Relaxed structures: Na2Zn2AsSb

In Na2Zn2AsSb, a fraction x of the As atoms was replaced by P. Every composition used one cell of 12 atoms with 2 of these sites, and the atoms and the lattice relaxed.

Na2Zn2PSb (P4mm), relaxed in PBEsol (VASP):
{"group": "P4mm", "cell": {"a": 4.193, "c": 7.182}, "sites": [["Na", "1a", 0, 0, 0.6323], ["Na", "1b", 0.5, 0.5, 0.3405], ["P", "1a", 0, 0, 0.2127], ["Sb", "1b", 0.5, 0.5, 0.7798], ["Zn", "2c", 0, 0.5, 0.0174]]}
